Relaxed structures: MgLiVO4

Hydrostatic pressure was applied to MgLiVO4. The atoms and the lattice relaxed at each pressure.

MgLiVO4 (Cmcm), relaxed in HSE06 (our DFT code):
{"group": "Cmcm", "cell": {"a": 5.629, "b": 8.569, "c": 6.215}, "sites": [["Li", "4c", 0, 0.3375, 0.75], ["Mg", "4a", 0, 0, 0], ["O", "8f", 0, 0.2418, 0.0315], ["O", "8g", 0.2435, 0.4788, 0.25], ["V", "4c", 0, 0.3544, 0.25]]}

MgLiVO4 (Cmcm), relaxed in LDA+U (VASP):
{"group": "Cmcm", "cell": {"a": 5.564, "b": 8.515, "c": 6.147}, "sites": [["Li", "4c", 0, 0.3387, 0.75], ["Mg", "4a", 0, 0, 0], ["O", "8f", 0, 0.2392, 0.0252], ["O", "8g", 0.2468, 0.4828, 0.25], ["V", "4c", 0, 0.3543, 0.25]]}

MgLiVO4 (Cmcm), relaxed in vdW-DF2 (VASP):
{"group": "Cmcm", "cell": {"a": 5.744, "b": 8.736, "c": 6.31}, "sites": [["Li", "4c", 0, 0.3381, 0.75], ["Mg", "4a", 0, 0, 0], ["O", "8f", 0, 0.2406, 0.0277], ["O", "8g", 0.2453, 0.4808, 0.25], ["V", "4c", 0, 0.3545, 0.25]]}

MgLiVO4 (Cmcm), at 2.5 GPa, relaxed in HSE06 (our DFT code):
{"group": "Cmcm", "cell": {"a": 5.586, "b": 8.51, "c": 6.163}, "sites": [["Li", "4c", 0, 0.3379, 0.75], ["Mg", "4a", 0, 0, 0], ["O", "8f", 0, 0.2418, 0.0297], ["O", "8g", 0.244, 0.4803, 0.25], ["V", "4c", 0, 0.3547, 0.25]]}

MgLiVO4 (Cmcm), at 2.5 GPa, relaxed in PBEsol (our DFT code):
{"group": "Cmcm", "cell": {"a": 5.571, "b": 8.512, "c": 6.172}, "sites": [["Li", "4c", 0, 0.3382, 0.75], ["Mg", "4a", 0, 0, 0], ["O", "8f", 0, 0.2412, 0.028], ["O", "8g", 0.2455, 0.4817, 0.25], ["V", "4c", 0, 0.3549, 0.25]]}

MgLiVO4 (Cmcm), at 2.5 GPa, relaxed in r2SCAN (our DFT code):
{"group": "Cmcm", "cell": {"a": 5.581, "b": 8.512, "c": 6.164}, "sites": [["Li", "4c", 0, 0.3381, 0.75], ["Mg", "4a", 0, 0, 0], ["O", "8f", 0, 0.241, 0.0279], ["O", "8g", 0.2451, 0.4817, 0.25], ["V", "4c", 0, 0.3547, 0.25]]}

MgLiVO4 (Cmcm), at 2.5 GPa, relaxed in LDA+U (VASP):
{"group": "Cmcm", "cell": {"a": 5.522, "b": 8.463, "c": 6.1}, "sites": [["Li", "4c", 0, 0.3393, 0.75], ["Mg", "4a", 0, 0, 0], ["O", "8f", 0, 0.2391, 0.0235], ["O", "8g", 0.247, 0.4842, 0.25], ["V", "4c", 0, 0.3543, 0.25]]}

MgLiVO4 (Cmcm), at 2.5 GPa, relaxed in vdW-DF2 (VASP):
{"group": "Cmcm", "cell": {"a": 5.694, "b": 8.671, "c": 6.254}, "sites": [["Li", "4c", 0, 0.3386, 0.75], ["Mg", "4a", 0, 0, 0], ["O", "8f", 0, 0.2405, 0.0259], ["O", "8g", 0.2457, 0.4824, 0.25], ["V", "4c", 0, 0.3548, 0.25]]}

MgLiVO4 (Cmcm), at 5 GPa, relaxed in HSE06 (our DFT code):
{"group": "Cmcm", "cell": {"a": 5.546, "b": 8.457, "c": 6.117}, "sites": [["Li", "4c", 0, 0.3383, 0.75], ["Mg", "4a", 0, 0, 0], ["O", "8f", 0, 0.2417, 0.0281], ["O", "8g", 0.2443, 0.4817, 0.25], ["V", "4c", 0, 0.3548, 0.25]]}

MgLiVO4 (Cmcm), at 5 GPa, relaxed in PBEsol (our DFT code):
{"group": "Cmcm", "cell": {"a": 5.53, "b": 8.456, "c": 6.126}, "sites": [["Li", "4c", 0, 0.3386, 0.75], ["Mg", "4a", 0, 0, 0], ["O", "8f", 0, 0.2411, 0.0264], ["O", "8g", 0.2458, 0.4832, 0.25], ["V", "4c", 0, 0.355, 0.25]]}

MgLiVO4 (Cmcm), at 5 GPa, relaxed in LDA+U (VASP):
{"group": "Cmcm", "cell": {"a": 5.483, "b": 8.415, "c": 6.057}, "sites": [["Li", "4c", 0, 0.3399, 0.75], ["Mg", "4a", 0, 0, 0], ["O", "8f", 0, 0.239, 0.022], ["O", "8g", 0.2472, 0.4855, 0.25], ["V", "4c", 0, 0.3543, 0.25]]}

MgLiVO4 (Cmcm), at 5 GPa, relaxed in vdW-DF2 (VASP):
{"group": "Cmcm", "cell": {"a": 5.649, "b": 8.613, "c": 6.204}, "sites": [["Li", "4c", 0, 0.3391, 0.75], ["Mg", "4a", 0, 0, 0], ["O", "8f", 0, 0.2404, 0.0242], ["O", "8g", 0.2461, 0.4838, 0.25], ["V", "4c", 0, 0.3549, 0.25]]}

MgLiVO4 (Cmcm), at 10 GPa, relaxed in HSE06 (our DFT code):
{"group": "Cmcm", "cell": {"a": 5.475, "b": 8.364, "c": 6.037}, "sites": [["Li", "4c", 0, 0.339, 0.75], ["Mg", "4a", 0, 0, 0], ["O", "8f", 0, 0.2414, 0.0253], ["O", "8g", 0.2448, 0.484, 0.25], ["V", "4c", 0, 0.355, 0.25]]}

MgLiVO4 (Cmcm), at 10 GPa, relaxed in PBEsol (our DFT code):
{"group": "Cmcm", "cell": {"a": 5.456, "b": 8.36, "c": 6.045}, "sites": [["Li", "4c", 0, 0.3394, 0.75], ["Mg", "4a", 0, 0, 0], ["O", "8f", 0, 0.2409, 0.0235], ["O", "8g", 0.2462, 0.4856, 0.25], ["V", "4c", 0, 0.3552, 0.25]]}

MgLiVO4 (Cmcm), at 10 GPa, relaxed in r2SCAN (our DFT code):
{"group": "Cmcm", "cell": {"a": 5.471, "b": 8.369, "c": 6.038}, "sites": [["Li", "4c", 0, 0.3395, 0.75], ["Mg", "4a", 0, 0, 0], ["O", "8f", 0, 0.2407, 0.0235], ["O", "8g", 0.2457, 0.4853, 0.25], ["V", "4c", 0, 0.3549, 0.25]]}

MgLiVO4 (Cmcm), at 10 GPa, relaxed in LDA+U (VASP):
{"group": "Cmcm", "cell": {"a": 5.413, "b": 8.332, "c": 5.984}, "sites": [["Li", "4c", 0, 0.3409, 0.75], ["Mg", "4a", 0, 0, 0], ["O", "8f", 0, 0.2388, 0.0192], ["O", "8g", 0.2474, 0.4878, 0.25], ["V", "4c", 0, 0.3543, 0.25]]}

MgLiVO4 (Cmcm), at 10 GPa, relaxed in vdW-DF2 (VASP):
{"group": "Cmcm", "cell": {"a": 5.57, "b": 8.515, "c": 6.117}, "sites": [["Li", "4c", 0, 0.3402, 0.75], ["Mg", "4a", 0, 0, 0], ["O", "8f", 0, 0.2402, 0.0212], ["O", "8g", 0.2464, 0.4862, 0.25], ["V", "4c", 0, 0.3549, 0.25]]}
